Orthorhombic Zr2AgZn from first principles

Zr2AgZn was derived from Zr2AgIn (Pmm2) by replacing In by Zn.

PBEsol: plane-wave DFT (our DFT code), gave the structure
PET-MAD-S 1.6: machine-learned potential, relaxed for itself

Computing times, on virtual CPUs of a shared AMD EPYC server
Method | k-points | One run
PBEsol (our DFT code) | 11×7×7 | 30 s on 1 CPU
r2SCAN (our DFT code) | 11×7×7 | 51 s on 1 CPU
TM (VASP) | 11×7×7 | not given
HSE06 (our DFT code) | 9×6×6 | 85 s on 2 CPUs
PET-MAD-S 1.6 | n/a | under 1 s on 1 CPU
One run is the wall time to compute the 4-atom cell from scratch, at fixed geometry with those k-points, plus any analysis of its bands, orbitals and charges, which differs between methods.

PBEsol: This metal's shear constants change too much with the k-mesh or smearing to give. The plasma energy is the unscreened one, from the bands' slopes on the Fermi surface, which was sampled on a fine grid of its own, and not on the k-mesh. It is not the plasmon's energy, which is shifted by transitions between bands. Among metals that have been measured, Drude fits to optical data mostly come within 10% of such values for simple and noble metals. They are up to about 40% lower for transition metals and their compounds, and lower still for strongly correlated ones. The mean over directions is a root mean square. The resistivity is only the part that phonons cause in a perfect, ordered crystal, by the Boltzmann equation with harmonic phonons and no thermal expansion. In tests, half of 74 compounds measured 1.1 to 2 times r2SCAN's value, or 1.2 to 2.1 times PBEsol's, in part from their defects. A quarter measured more, carbides often several times as much, and a few about a third less than was computed. The mean over directions is the inverse of the mean conductivity, and is near a polycrystal's value.

The crystal is orthorhombic (Pmm2). Its primitive cell in JSON:
{"lattice_angstrom": [[2.959, 0.0, 0.0], [0.0, 4.8746, 0.0], [0.0, 0.0, 5.1307]], "species": ["Zr", "Zr", "Ag", "Zn"], "fractional": [[0.0, 0.0, 0.9877], [0.0, 0.5, 0.3773], [0.5, 0.0, 0.5122], [0.5, 0.5, 0.8725]]}

Property | Method and value
Formation energy (eV/atom) | PBEsol gives −0.149, PET-MAD-S 1.6 gives −0.134
Volume per atom (Å³) | PBEsol gives 18.50, PET-MAD-S 1.6 gives 19.36
Resistivity from phonons at 300 K (mean over directions), in μΩ cm | PBEsol gives 39.5
Drude plasma energy (mean over directions), in eV | PBEsol gives 4.37

It has no band gap in PBEsol, and the states at the Fermi level are mainly Zr d. It has none in HSE06 either.

At 0 K, PBEsol finds no imaginary vibration in a supercell of 64 atoms, though r2SCAN in our DFT code finds an imaginary vibration in a supercell of 64 atoms, which may only come from too few k-points.